Computed properties of MnTe2 (P63mc)

MnTe2 was derived from TiTe2 (P63mc) by replacing Ti by Mn.

VASP relaxed the cell in r2SCAN+rVV10, with PBE PAW potentials (Mn_pv, Te), a 500 eV cutoff, Gaussian smearing of 0.1 eV. That geometry also served for optB86b-vdW+SOC (VASP) and LDA (GPAW). A copy was also relaxed with rev-vdW-DF2 (VASP).

Computing times, on virtual CPUs of a shared Intel Xeon server
Method | k-points | One run
r2SCAN+rVV10 (VASP) | 11×11×3 | not given
rev-vdW-DF2 (VASP) | 11×11×3 | not given
optB86b-vdW+SOC (VASP) | 11×11×3 | not given
LDA (GPAW) | 11×11×3 | 4 min on 2 CPUs
MS-B86bl (VASP) | 11×11×3 | not given
TPSS (VASP) | 11×11×3 | not given
HSE06 (VASP) | 6×6×2 | not given
PBEsol+DMFT (w2dynamics) | 10×10×4 | not given
One run is the wall time to compute the 6-atom cell from scratch, at fixed geometry with those k-points, plus any analysis of its bands, orbitals and charges, which differs between methods. DMFT's k-points and times are for primitive cells, which can have fewer atoms, and one run covers its bands and all the iterations of its loop.

r2SCAN+rVV10 tends to overstate a metal's moments. The formation energy's elemental references include antiferromagnetic fcc Mn. The density of states is a broadened average over interpolated bands, and can be 20% or more from the value at the Fermi level itself. The spins were started parallel, and another order may lie lower.

data_MnTe2
_symmetry_space_group_name_H-M 'P63mc'
_symmetry_Int_Tables_number 186
_cell_length_a 3.889
_cell_length_b 3.889
_cell_length_c 12.256
_cell_angle_alpha 90
_cell_angle_beta 90
_cell_angle_gamma 120
loop_
_atom_site_label
_atom_site_fract_x
_atom_site_fract_y
_atom_site_fract_z
Mn1 0.6667 0.3333 0.4999
Te1 0 0 0.1247
Te2 0.3333 0.6667 0.3762

Formation energy (eV/atom): r2SCAN+rVV10 gives −0.408, rev-vdW-DF2 gives −0.186
Spin moment per atom (μB): r2SCAN+rVV10 gives 1.05, rev-vdW-DF2 gives 0.92, optB86b-vdW+SOC gives 1.03, LDA gives 0.97
Volume per atom (Å³): r2SCAN+rVV10 gives 26.75, rev-vdW-DF2 gives 25.30
Density of states at E_F (states/eV per atom): r2SCAN+rVV10 gives 0.43, rev-vdW-DF2 gives 0.72, optB86b-vdW+SOC gives 0.65, LDA gives 0.77

It has no band gap in r2SCAN+rVV10, and the states at the Fermi level are mainly Te p and Mn d. Dynamical mean-field theory (PBEsol+DMFT in w2dynamics; U = 6 eV and J = 0.76 eV on Mn d; a static U of 2 eV on Te p) describes the paramagnet at 600 K. Such results depend on U and J, and some true Mott insulators stay metals. The paramagnet is a metal whose carriers scatter strongly off the large moments of Mn, so no mass enhancement is given. It has unscreened d moments of up to 3.3 μB.

A sample of this composition has been made, with a cell that fits Pa-3 (Tokuda et al., 2019).